Crystal record: LiCa2PSe (P4/mmm)

This crystal was modelled from LiCa2NSe (P4/mmm) by replacing N by P.

The geometry is from r2SCAN (our DFT code, 500 eV cutoff) under symmetry constraints. Single-point runs followed with G0W0@r2SCAN (VASP). Values from PBEsol (our DFT code) follow a separate relaxation.

Computing times, on virtual CPUs of a shared AMD EPYC server
Method | k-points | One run
r2SCAN (our DFT code) | 5×5×6 | 33 s on 1 CPU
PBEsol (our DFT code) | 5×5×6 | 16 s on 1 CPU
LAK (VASP) | 5×5×6 | not given
TASK (VASP) | 5×5×6 | not given
HSE06 (VASP) | 3×3×4 | not given
DD-r2SCANH (VASP) | 3×3×4 | not given
G0W0@r2SCAN (VASP) | 3×3×4 | not given
evGW0@r2SCAN (VASP) | 3×3×4 | not given
One run is the wall time to compute the 5-atom cell from scratch, at fixed geometry with those k-points, plus any analysis of its bands, orbitals and charges, which differs between methods. One run of DD-r2SCANH (VASP) leaves out the run for its permittivity.

The G0W0@r2SCAN gap is rough, as its basis and k-mesh aren't fully converged. The formation energy's elemental references include orthorhombic P.

The crystal is tetragonal (P4/mmm). Its primitive cell in JSON:
{"lattice_angstrom": [[5.414, 0.0, 0.0], [0.0, 5.414, 0.0], [0.0, 0.0, 4.4694]], "species": ["Li", "P", "Ca", "Ca", "Se"], "fractional": [[0.0, 0.0, 0.0], [0.0, 0.0, 0.5], [0.0, 0.5, 0.5], [0.5, 0.0, 0.5], [0.5, 0.5, 0.0]]}

Ca has 2 P at 2.71 and 4 Se at 3.51 Å.

Property | r2SCAN | G0W0@r2SCAN | PBEsol
Band gap (eV) | 1.77 | 2.56 | 1.18
Formation energy (eV/atom) | −1.300 | n/a | −1.111
Volume per atom (Å³) | 26.20 | n/a | 25.48
Bulk modulus (GPa) | n/a | n/a | 40
Harmonic-mean electron mass (m_e) | 0.249 | n/a | 0.187
Harmonic-mean hole mass (m_e) | 0.38 | n/a | 0.31

In r2SCAN the gap is direct; the valence edge is mainly P p and Se p. The self-consistent evGW0@r2SCAN in the program VASP gives a band gap of 2.77 eV.

At 0 K, r2SCAN finds it unstable, with imaginary vibration at the zone centre (down to 84i cm⁻¹).